Relaxed structures: BaWO4

The amount of Pb in BaWO4 was varied, by putting it in place of one W atom in cells of 48 and 24 atoms. In each cell the atoms and the lattice relaxed.

Pb substituting for W in BaWO4 (I41/a), 12.5% Pb, spin-polarized, relaxed in PBEsol:
48
Lattice="-5.7491 -5.5731 0.0239 -5.6678 5.4918 -0.006 -5.6885 -0.0074 -12.4909" pbc="T T T"
W -14.302 -2.601 -12.338
W -14.124 2.543 -12.319
O -12.835 -1.961 -11.526
O -12.859 3.505 -11.463
O -9.823 -3.706 -11.379
O -9.798 2.053 -11.349
O -9.689 4.259 -10.895
O -12.933 1.036 -10.754
O -9.83 -0.748 -10.361
O -7.221 0.716 -10.291
Pb -14.167 -0.117 -9.596
Ba -11.4 -2.826 -9.301
W -8.545 -0.031 -9.344
Ba -11.427 2.712 -9.332
O -9.612 -4.383 -8.33
O -13.352 -1.511 -8.339
O -7.852 -1.342 -8.346
O -9.316 1.215 -8.329
O -12.188 1.168 -7.277
O -10.643 -1.363 -7.171
O -4.973 -1.294 -7.244
O -6.495 1.245 -7.202
Ba -8.539 2.748 -6.268
Ba -8.591 -2.851 -6.242
W -11.439 -0.075 -6.226
W -5.702 -0.016 -6.224
O -12.736 -0.783 -5.216
O -6.968 -0.783 -5.221
O -10.18 0.717 -5.235
O -4.394 0.708 -5.237
O -6.977 2.019 -4.164
O -7.086 -3.504 -4.103
O -10.13 -2.07 -4.147
O -4.395 -2.074 -4.102
W -5.74 -2.791 -3.158
W -5.675 2.761 -3.185
Ba -8.558 -0.007 -3.14
Ba -2.857 -0.025 -3.083
O -4.94 1.475 -2.189
O -6.405 4.04 -2.175
O -6.428 -1.502 -2.137
O -10.745 1.396 -2.145
O -9.304 -1.475 -1.045
O -7.729 1.406 -1
O -3.543 -1.692 -0.836
O -2.275 1.571 -0.81
Ba -5.576 -0.018 -0.047
Ba -0.098 0.044 -0.028

Pb substituting for W in BaWO4 (I41/a), 25% Pb, spin-polarized, relaxed in PBEsol:
24
Lattice="2.8377 -2.8856 6.1635 -2.8242 2.8302 6.1323 -5.627 -5.6808 0.0189" pbc="T T T"
Ba -0.057 -0.065 0.017
O -1.68 -2.152 0.94
O -4.075 -3.757 1.049
Ba -0.023 -2.879 3.102
Pb -2.803 -5.725 3.279
O -2.093 -1.32 4.036
O -3.99 -4.499 4.448
O -6.487 -4.324 5.122
O -4.78 -1.334 5.12
O -0.833 -4.526 5.153
O 0.754 -1.296 5.172
W -5.485 -5.503 6.034
Ba -2.774 -2.791 6.16
O -1.113 -0.548 7.103
O -4.291 -4.79 7.165
O -6.997 -3.887 8.144
O -4.336 -1.885 8.122
O -1.287 -3.576 8.226
O 1.294 -2.149 8.26
Ba -2.797 -5.729 9.247
W 0.003 -2.882 9.248
O -0.767 -1.587 10.214
O -4.523 -4.201 10.559
W -2.89 -3.032 12.23
